GeC2As4 (Pn-3m)

GeC2As4 was derived from SiC2N4 (Pn-3m) by replacing Si by Ge, then replacing N by As.

r2SCAN: meta-GGA DFT (VASP), gave the structure
PET-OMat-S: machine-learned potential, relaxed for itself

Computing times, on virtual CPUs of a shared Intel Xeon server
Method | k-points | One run
r2SCAN (VASP) | 4×4×4 | 4.8 min on 8 CPUs
LAK (VASP) | 4×4×4 | 21 min on 2 CPUs
HSE06 (VASP) | 2×2×2 | 4.2 min on 12 CPUs
HSE12s (VASP) | 2×2×2 | 4.3 min on 12 CPUs
PET-OMat-S | n/a | under 1 s on 1 CPU
One run is the wall time to compute the 14-atom cell from scratch, at fixed geometry with those k-points, plus any analysis of its bands, orbitals and charges, which differs between methods.

A machine-learned potential finds that this structure, once disturbed, distorts and gains at least 600 meV per atom. The formation energy's elemental references include diamond-cubic C. The density of states is a broadened average over interpolated bands, and can be 20% or more from the value at the Fermi level itself.

The crystal is cubic (Pn-3m). Its primitive cell in fractional coordinates:
a, b, c = 10.122, 10.122, 10.122 Å; α, β, γ = 90°, 90°, 90°
C 0.75 0.75 0.75
C 0.75 0.25 0.25
C 0.25 0.25 0.75
C 0.25 0.75 0.25
As 0.8494 0.8494 0.8494
As 0.6506 0.6506 0.6506
As 0.6506 0.3494 0.3494
As 0.8494 0.1506 0.1506
As 0.1506 0.1506 0.8494
As 0.3494 0.3494 0.6506
As 0.3494 0.6506 0.3494
As 0.1506 0.8494 0.1506
Ge 0 0 0
Ge 0.5 0.5 0.5

Formation energy (eV/atom): r2SCAN gives 1.631, PET-OMat-S gives 1.575
Volume per atom (Å³): r2SCAN gives 74.09, PET-OMat-S gives 76.44
Density of states within 0.4 eV of E_F (states/eV per atom): r2SCAN gives 0.85

It has no band gap in r2SCAN, and the states at the Fermi level are mainly As p.

At 0 K, PET-OMat-S finds it unstable, with imaginary vibration at the zone centre (down to 199i cm⁻¹). In r2SCAN it is unstable against its elements.